Relaxed structures: AgInSb

In AgInSb, every Sb atom was replaced by Sn or Bi. Each began in the structure of AgInSb, and the atoms and the lattice relaxed within its symmetry.

AgInSb (R3m), unstable to distortion according to a learned potential, relaxed in PBEsol (GPAW) (doubtful: it relaxed to a cell whose proportions differ from the given one's by over 8%):
{"group": "R3m", "cell": {"a": 3.325, "c": 21.336}, "sites": [["Ag", "3a", 0, 0, 0.7758], ["In", "3a", 0, 0, 0.0083], ["Sb", "3a", 0, 0, 0.2159]]}

AgInSn (R3m), relaxed in r2SCAN (VASP):
{"group": "R3m", "cell": {"a": 3.446, "c": 20.593}, "sites": [["Ag", "3a", 0, 0, 0.7764], ["In", "3a", 0, 0, 0.0071], ["Sn", "3a", 0, 0, 0.2165]]}

AgInSn (R3m), relaxed in PBEsol (GPAW) (doubtful: it relaxed to a cell whose proportions differ from the given one's by over 8%):
{"group": "R3m", "cell": {"a": 3.302, "c": 21.356}, "sites": [["Ag", "3a", 0, 0, 0.7763], ["In", "3a", 0, 0, 0.0073], ["Sn", "3a", 0, 0, 0.2164]]}

AgInBi (R3m), unstable to distortion according to a learned potential, relaxed in PBEsol (GPAW):
{"group": "R3m", "cell": {"a": 3.426, "c": 21.471}, "sites": [["Ag", "3a", 0, 0, 0.7735], ["Bi", "3a", 0, 0, 0.2158], ["In", "3a", 0, 0, 0.0107]]}

AgInBi (R3m), held on the lattice of AgInSb, relaxed in r2SCAN (VASP):
{"group": "R3m", "cell": {"a": 3.478, "c": 20.549}, "sites": [["Ag", "3a", 0, 0, 0.773], ["Bi", "3a", 0, 0, 0.2169], ["In", "3a", 0, 0, 0.01]]}

AgInBi (R3m), held on the lattice of AgInSb, relaxed in PBEsol (GPAW) (doubtful: it relaxed to a cell whose proportions differ from the given one's by over 8%):
{"group": "R3m", "cell": {"a": 3.326, "c": 21.319}, "sites": [["Ag", "3a", 0, 0, 0.2265], ["Bi", "3a", 0, 0, 0.7833], ["In", "3a", 0, 0, 0.9902]]}
